Relaxed structures: Co2B

In Co2B, the spins of the Co atoms were started parallel, alternating in sign from one plane of Co to the next, or absent. The atoms, the lattice and the sizes of the moments relaxed in each state.

Co2B (Fddd), spins ferromagnetic, relaxed in r2SCAN (VASP):
{"group": "Fddd", "origin": 2, "cell": {"a": 4.074, "b": 7.211, "c": 14.053}, "sites": [["B", "16g", 0.125, 0.125, 0.5005], ["Co", "16f", 0.125, 0.2925, 0.625], ["Co", "16g", 0.125, 0.125, 0.0416]]}

Co2B (Fddd), spins ferromagnetic, relaxed in PBEsol (VASP):
{"group": "Fddd", "origin": 2, "cell": {"a": 4.066, "b": 7.17, "c": 13.814}, "sites": [["B", "16g", 0.125, 0.125, 0.0013], ["Co", "16f", 0.125, 0.2932, 0.125], ["Co", "16g", 0.125, 0.125, 0.5405]]}

Co2B (Fddd), spins alternating (100) planes, relaxed in r2SCAN (VASP):
{"group": "Fddd", "origin": 2, "cell": {"a": 4.028, "b": 7.094, "c": 14.466}, "sites": [["B", "16g", 0.125, 0.125, 0.501], ["Co", "16f", 0.125, 0.2924, 0.625], ["Co", "16g", 0.125, 0.125, 0.0454]]}

Co2B (Fddd), spins alternating (100) planes, relaxed in PBEsol (VASP):
{"group": "Fddd", "origin": 2, "cell": {"a": 4.031, "b": 7.156, "c": 13.862}, "sites": [["B", "16g", 0.125, 0.125, 0.5015], ["Co", "16f", 0.125, 0.2926, 0.625], ["Co", "16g", 0.125, 0.125, 0.0418]]}

Co2B (Fddd), no spin, relaxed in r2SCAN (VASP):
{"group": "Fddd", "origin": 2, "cell": {"a": 4.033, "b": 7.154, "c": 13.853}, "sites": [["B", "16g", 0.125, 0.125, 0.0017], ["Co", "16f", 0.125, 0.292, 0.125], ["Co", "16g", 0.125, 0.125, 0.5416]]}

Co2B (Fddd), no spin, relaxed in PBEsol (VASP):
{"group": "Fddd", "origin": 2, "cell": {"a": 4.024, "b": 7.134, "c": 13.838}, "sites": [["B", "16g", 0.125, 0.125, 0.5017], ["Co", "16f", 0.125, 0.2921, 0.625], ["Co", "16g", 0.125, 0.125, 0.0418]]}
